Relaxed structures: BiFeO3

In BiFeO3, one Fe atom in 8 was replaced by Li, Pt or Au. All runs used one cell of 40 atoms, in which the atoms and the lattice relaxed.

Li substituting for Fe in BiFeO3 (R3c), 1 in 8, spin-polarized, relaxed in r2SCAN:
{"group": "R3", "cell": {"a": 11.094, "c": 13.828}, "sites": [["Bi", "3a", 0, 0, 0.0056], ["Bi", "3a", 0, 0, 0.497], ["Bi", "9b", 0.0006, 0.497, 0.9963], ["Bi", "9b", 0.1703, 0.8273, 0.8333], ["Fe", "3a", 0, 0, 0.7208], ["Fe", "9b", 0.1644, 0.829, 0.0519], ["Fe", "9b", 0.1669, 0.3359, 0.5528], ["Li", "3a", 0, 0, 0.2386], ["O", "9b", 0.0055, 0.221, 0.4529], ["O", "9b", 0.0074, 0.2849, 0.9544], ["O", "9b", 0.01, 0.7921, 0.9469], ["O", "9b", 0.0117, 0.7171, 0.4488], ["O", "9b", 0.0417, 0.8835, 0.6153], ["O", "9b", 0.069, 0.1715, 0.1184], ["O", "9b", 0.1757, 0.0483, 0.7823], ["O", "9b", 0.1857, 0.1256, 0.2947]]}

Li substituting for Fe in BiFeO3 (R3c), 1 in 8, spin-polarized, relaxed in PBEsol:
{"group": "R3", "cell": {"a": 11.022, "c": 13.605}, "sites": [["Bi", "3a", 0, 0, 0.0028], ["Bi", "3a", 0, 0, 0.4924], ["Bi", "9b", 0.0015, 0.4979, 0.9922], ["Bi", "9b", 0.17, 0.3429, 0.8299], ["Fe", "3a", 0, 0, 0.7212], ["Fe", "9b", 0.1636, 0.8285, 0.0532], ["Fe", "9b", 0.1677, 0.8317, 0.5529], ["Li", "3a", 0, 0, 0.2361], ["O", "9b", 0.0058, 0.2854, 0.9548], ["O", "9b", 0.0058, 0.2191, 0.4536], ["O", "9b", 0.0099, 0.795, 0.9483], ["O", "9b", 0.0127, 0.7148, 0.45], ["O", "9b", 0.0392, 0.8806, 0.6156], ["O", "9b", 0.0667, 0.1729, 0.1213], ["O", "9b", 0.175, 0.0451, 0.7831], ["O", "9b", 0.1856, 0.1272, 0.2963]]}

Li substituting for Fe in BiFeO3 (R3c), 1 in 8, spin-polarized, relaxed in r2SCAN+rVV10:
{"group": "R3", "cell": {"a": 11.052, "c": 13.69}, "sites": [["Bi", "3a", 0, 0, 0.0035], ["Bi", "3a", 0, 0, 0.4944], ["Bi", "9b", 0.0012, 0.4974, 0.9941], ["Bi", "9b", 0.1708, 0.8274, 0.8311], ["Fe", "3a", 0, 0, 0.7207], ["Fe", "9b", 0.1643, 0.8293, 0.0523], ["Fe", "9b", 0.1669, 0.3358, 0.553], ["Li", "3a", 0, 0, 0.236], ["O", "9b", 0.0052, 0.2201, 0.4545], ["O", "9b", 0.0067, 0.2844, 0.9561], ["O", "9b", 0.0104, 0.7928, 0.9472], ["O", "9b", 0.012, 0.7161, 0.4491], ["O", "9b", 0.0395, 0.8817, 0.6157], ["O", "9b", 0.0694, 0.1709, 0.1198], ["O", "9b", 0.176, 0.0473, 0.7827], ["O", "9b", 0.185, 0.1246, 0.295]]}

Pt substituting for Fe in BiFeO3 (R3c), 1 in 8, spin-polarized, relaxed in r2SCAN:
{"group": "R3", "cell": {"a": 11.192, "c": 13.876}, "sites": [["Bi", "3a", 0, 0, 0.5003], ["Bi", "3a", 0, 0, 0.9916], ["Bi", "9b", 0.001, 0.502, 0.0006], ["Bi", "9b", 0.0069, 0.5066, 0.4989], ["Fe", "3a", 0, 0, 0.7216], ["Fe", "9b", 0.0011, 0.4982, 0.2225], ["Fe", "9b", 0.166, 0.3341, 0.0545], ["O", "9b", 0.0075, 0.7897, 0.9528], ["O", "9b", 0.0094, 0.7203, 0.4525], ["O", "9b", 0.01, 0.2205, 0.4515], ["O", "9b", 0.0109, 0.2878, 0.9517], ["O", "9b", 0.0378, 0.1565, 0.1173], ["O", "9b", 0.0474, 0.8891, 0.6193], ["O", "9b", 0.1737, 0.0549, 0.7874], ["O", "9b", 0.1786, 0.1305, 0.285], ["Pt", "3a", 0, 0, 0.211]]}

Pt substituting for Fe in BiFeO3 (R3c), 1 in 8, spin-polarized, relaxed in PBEsol:
{"group": "R3", "cell": {"a": 11.134, "c": 13.67}, "sites": [["Bi", "3a", 0, 0, 0.497], ["Bi", "3a", 0, 0, 0.9869], ["Bi", "9b", 0.0073, 0.508, 0.4953], ["Bi", "9b", 0.1654, 0.8319, 0.3308], ["Fe", "3a", 0, 0, 0.7228], ["Fe", "9b", 0.0008, 0.4977, 0.2242], ["Fe", "9b", 0.1653, 0.334, 0.0552], ["O", "9b", 0.008, 0.7908, 0.9541], ["O", "9b", 0.008, 0.7184, 0.4531], ["O", "9b", 0.0094, 0.2176, 0.4523], ["O", "9b", 0.0112, 0.2909, 0.9527], ["O", "9b", 0.0341, 0.1559, 0.1174], ["O", "9b", 0.0456, 0.887, 0.6207], ["O", "9b", 0.1736, 0.0538, 0.7892], ["O", "9b", 0.1773, 0.1325, 0.2846], ["Pt", "3a", 0, 0, 0.2107]]}

Pt substituting for Fe in BiFeO3 (R3c), 1 in 8, spin-polarized, relaxed in r2SCAN+rVV10:
{"group": "R3", "cell": {"a": 11.158, "c": 13.74}, "sites": [["Bi", "3a", 0, 0, 0.4978], ["Bi", "3a", 0, 0, 0.9897], ["Bi", "9b", 0.0007, 0.5014, 0.9984], ["Bi", "9b", 0.0071, 0.5064, 0.4969], ["Fe", "3a", 0, 0, 0.7213], ["Fe", "9b", 0.0011, 0.4986, 0.2226], ["Fe", "9b", 0.1662, 0.3339, 0.0548], ["O", "9b", 0.0079, 0.7905, 0.9535], ["O", "9b", 0.0098, 0.7197, 0.4531], ["O", "9b", 0.0101, 0.2196, 0.452], ["O", "9b", 0.0107, 0.2887, 0.9522], ["O", "9b", 0.0372, 0.1569, 0.1182], ["O", "9b", 0.0463, 0.8882, 0.6199], ["O", "9b", 0.1737, 0.0542, 0.7881], ["O", "9b", 0.1786, 0.1313, 0.2856], ["Pt", "3a", 0, 0, 0.2118]]}

Au substituting for Fe in BiFeO3 (R3c), 1 in 8, spin-polarized, relaxed in r2SCAN:
{"group": "R3", "cell": {"a": 11.232, "c": 13.959}, "sites": [["Au", "3a", 0, 0, 0.2175], ["Bi", "3a", 0, 0, 0.5014], ["Bi", "3a", 0, 0, 0.9957], ["Bi", "9b", 0.0069, 0.5061, 0.5006], ["Bi", "9b", 0.1661, 0.832, 0.3347], ["Fe", "3a", 0, 0, 0.7214], ["Fe", "9b", 0.0006, 0.4982, 0.2222], ["Fe", "9b", 0.1675, 0.8324, 0.0549], ["O", "9b", 0.0056, 0.7913, 0.9511], ["O", "9b", 0.0093, 0.72, 0.4525], ["O", "9b", 0.0101, 0.2889, 0.9502], ["O", "9b", 0.0102, 0.2206, 0.4505], ["O", "9b", 0.0438, 0.1636, 0.1138], ["O", "9b", 0.0475, 0.8894, 0.6184], ["O", "9b", 0.1739, 0.0548, 0.7857], ["O", "9b", 0.1904, 0.1372, 0.2888]]}

Au substituting for Fe in BiFeO3 (R3c), 1 in 8, spin-polarized, relaxed in PBEsol:
{"group": "R3", "cell": {"a": 11.166, "c": 13.747}, "sites": [["Au", "3a", 0, 0, 0.2212], ["Bi", "3a", 0, 0, 0.4965], ["Bi", "3a", 0, 0, 0.9944], ["Bi", "9b", 0.0057, 0.5037, 0.4968], ["Bi", "9b", 0.1669, 0.3349, 0.3306], ["Fe", "3a", 0, 0, 0.7215], ["Fe", "9b", 0.0004, 0.4995, 0.2226], ["Fe", "9b", 0.166, 0.8312, 0.055], ["O", "9b", 0.0065, 0.7953, 0.9513], ["O", "9b", 0.0081, 0.2899, 0.9514], ["O", "9b", 0.0088, 0.2174, 0.4513], ["O", "9b", 0.0103, 0.7163, 0.453], ["O", "9b", 0.0433, 0.885, 0.6185], ["O", "9b", 0.0469, 0.1686, 0.1161], ["O", "9b", 0.1734, 0.0504, 0.7859], ["O", "9b", 0.193, 0.7197, 0.9584]]}

Au substituting for Fe in BiFeO3 (R3c), 1 in 8, spin-polarized, relaxed in r2SCAN+rVV10:
{"group": "R3", "cell": {"a": 11.196, "c": 13.809}, "sites": [["Au", "3a", 0, 0, 0.2184], ["Bi", "3a", 0, 0, 0.499], ["Bi", "3a", 0, 0, 0.9939], ["Bi", "9b", 0.0068, 0.5058, 0.4982], ["Bi", "9b", 0.1665, 0.832, 0.3323], ["Fe", "3a", 0, 0, 0.7215], ["Fe", "9b", 0.0005, 0.4985, 0.2223], ["Fe", "9b", 0.1672, 0.8325, 0.055], ["O", "9b", 0.0059, 0.7921, 0.9524], ["O", "9b", 0.0093, 0.7194, 0.4534], ["O", "9b", 0.0102, 0.29, 0.9507], ["O", "9b", 0.0103, 0.2196, 0.4508], ["O", "9b", 0.0421, 0.1637, 0.1149], ["O", "9b", 0.0468, 0.8888, 0.6191], ["O", "9b", 0.1741, 0.0546, 0.7866], ["O", "9b", 0.1908, 0.1384, 0.2888]]}

Au substituting for Fe in BiFeO3 (R3c), 1 in 8, spin-polarized, relaxed in HSE06:
{"group": "R3", "cell": {"a": 11.227, "c": 14.081}, "sites": [["Au", "3a", 0, 0, 0.216], ["Bi", "3a", 0, 0, 0.5052], ["Bi", "3a", 0, 0, 0.9984], ["Bi", "9b", 0.0072, 0.5072, 0.5038], ["Bi", "9b", 0.165, 0.8312, 0.338], ["Fe", "3a", 0, 0, 0.7215], ["Fe", "9b", 0.0006, 0.4975, 0.2219], ["Fe", "9b", 0.167, 0.3352, 0.0544], ["O", "9b", 0.0051, 0.7886, 0.9507], ["O", "9b", 0.0087, 0.7223, 0.4518], ["O", "9b", 0.0108, 0.2229, 0.4494], ["O", "9b", 0.0112, 0.2877, 0.9491], ["O", "9b", 0.0431, 0.1614, 0.1123], ["O", "9b", 0.0507, 0.8927, 0.6179], ["O", "9b", 0.1744, 0.0578, 0.7853], ["O", "9b", 0.1891, 0.1355, 0.2872]]}
